Relaxed structures: K2UO4

Films of K2UO4 with (001) faces were cut to different thicknesses. Each has the bulk's composition, and bare surfaces. The in-plane lattice was held at the bulk's, and all atoms relaxed.

K2UO4 (I4/mmm), relaxed in HSE06:
{"group": "I4/mmm", "cell": {"a": 4.345, "c": 13.166}, "sites": [["K", "4e", 0, 0, 0.3501], ["O", "4c", 0, 0.5, 0], ["O", "4e", 0, 0, 0.1439], ["U", "2a", 0, 0, 0]]}

The (001) surface of K2UO4 (I4/mmm), 6.6 Å film, relaxed in HSE06:
7
Lattice="4.3456 0 0 0 4.3456 0 0 0 16.9815" pbc="T T F"
K 0 0 6.554
O 2.173 2.173 6.606
O 2.173 0 8.491
O 0 2.173 8.491
U 2.173 2.173 8.491
K 0 0 10.427
O 2.173 2.173 10.376

The (001) surface of K2UO4 (I4/mmm), 6.6 Å film, relaxed in PBEsol:
7
Lattice="4.3178 0 0 0 4.3178 0 0 0 16.9815" pbc="T T F"
K 0 0 6.539
O 2.159 2.159 6.57
O 2.159 0 8.491
O 0 2.159 8.491
U 2.159 2.159 8.491
K 0 0 10.442
O 2.159 2.159 10.411

The (001) surface of K2UO4 (I4/mmm), 6.6 Å film, relaxed in r2SCAN:
7
Lattice="4.3403 0 0 0 4.3403 0 0 0 16.9815" pbc="T T F"
K 0 0 6.535
O 2.17 2.17 6.575
O 2.17 0 8.491
O 0 2.17 8.491
U 2.17 2.17 8.491
K 0 0 10.447
O 2.17 2.17 10.407

The (001) surface of K2UO4 (I4/mmm), 13.2 Å film, relaxed in HSE06:
14
Lattice="4.3456 0 0 0 4.3456 0 0 0 23.5681" pbc="T T F"
K 0 0 6.561
O 2.173 2.173 6.606
O 2.173 0 8.481
O 0 2.173 8.481
U 2.173 2.173 8.489
O 2.173 2.173 10.386
K 0 0 10.471
K 2.173 2.173 13.097
O 0 0 13.183
U 0 0 15.079
O 2.173 0 15.087
O 0 2.173 15.087
O 0 0 16.962
K 2.173 2.173 17.007

The (001) surface of K2UO4 (I4/mmm), 13.2 Å film, relaxed in PBEsol:
14
Lattice="4.3178 0 0 0 4.3178 0 0 0 23.5681" pbc="T T F"
K 0 0 6.545
O 2.159 2.159 6.569
O 2.159 0 8.478
O 0 2.159 8.478
U 2.159 2.159 8.488
O 2.159 2.159 10.42
K 0 0 10.487
O 0 0 13.148
K 2.159 2.159 13.081
U 0 0 15.081
O 2.159 0 15.09
O 0 2.159 15.09
O 0 0 16.999
K 2.159 2.159 17.024

The (001) surface of K2UO4 (I4/mmm), 13.2 Å film, relaxed in r2SCAN:
14
Lattice="4.3403 0 0 0 4.3403 0 0 0 23.5681" pbc="T T F"
K 0 0 6.533
O 2.17 2.17 6.567
O 2.17 0 8.472
O 0 2.17 8.472
U 2.17 2.17 8.481
O 2.17 2.17 10.41
K 0 0 10.48
K 2.17 2.17 13.088
O 0 0 13.158
U 0 0 15.087
O 2.17 0 15.096
O 0 2.17 15.096
O 0 0 17.001
K 2.17 2.17 17.035

The (001) surface of K2UO4 (I4/mmm), 19.8 Å film, relaxed in HSE06:
21
Lattice="4.3456 0 0 0 4.3456 0 0 0 30.1547" pbc="T T F"
K 0 0 6.563
O 2.173 2.173 6.608
O 2.173 0 8.484
O 0 2.173 8.484
U 2.173 2.173 8.491
O 2.173 2.173 10.388
K 0 0 10.47
K 2.173 2.173 13.104
O 0 0 13.183
U 0 0 15.077
O 2.173 0 15.077
O 0 2.173 15.077
O 0 0 16.972
K 2.173 2.173 17.051
K 0 0 19.684
O 2.173 2.173 19.767
O 2.173 0 21.671
O 0 2.173 21.671
U 2.173 2.173 21.663
O 2.173 2.173 23.547
K 0 0 23.592

The (001) surface of K2UO4 (I4/mmm), 19.8 Å film, relaxed in PBEsol:
21
Lattice="4.3178 0 0 0 4.3178 0 0 0 30.1547" pbc="T T F"
K 0 0 6.545
O 2.159 2.159 6.57
O 2.159 0 8.479
O 0 2.159 8.479
U 2.159 2.159 8.488
O 2.159 2.159 10.421
K 0 0 10.486
O 0 0 13.146
K 2.159 2.159 13.085
U 0 0 15.077
O 2.159 0 15.077
O 0 2.159 15.077
O 0 0 17.009
K 2.159 2.159 17.069
K 0 0 19.669
O 2.159 2.159 19.734
O 2.159 0 21.676
O 0 2.159 21.676
U 2.159 2.159 21.666
K 0 0 23.61
O 2.159 2.159 23.585

The (001) surface of K2UO4 (I4/mmm), 19.8 Å film, relaxed in r2SCAN:
21
Lattice="4.3403 0 0 0 4.3403 0 0 0 30.1547" pbc="T T F"
K 0 0 6.526
O 2.17 2.17 6.559
O 2.17 0 8.464
O 0 2.17 8.464
U 2.17 2.17 8.474
O 2.17 2.17 10.403
K 0 0 10.472
O 0 0 13.15
K 2.17 2.17 13.084
U 0 0 15.077
O 2.17 0 15.077
O 0 2.17 15.077
O 0 0 17.005
K 2.17 2.17 17.07
K 0 0 19.683
O 2.17 2.17 19.752
O 2.17 0 21.69
O 0 2.17 21.69
U 2.17 2.17 21.681
K 0 0 23.629
O 2.17 2.17 23.595
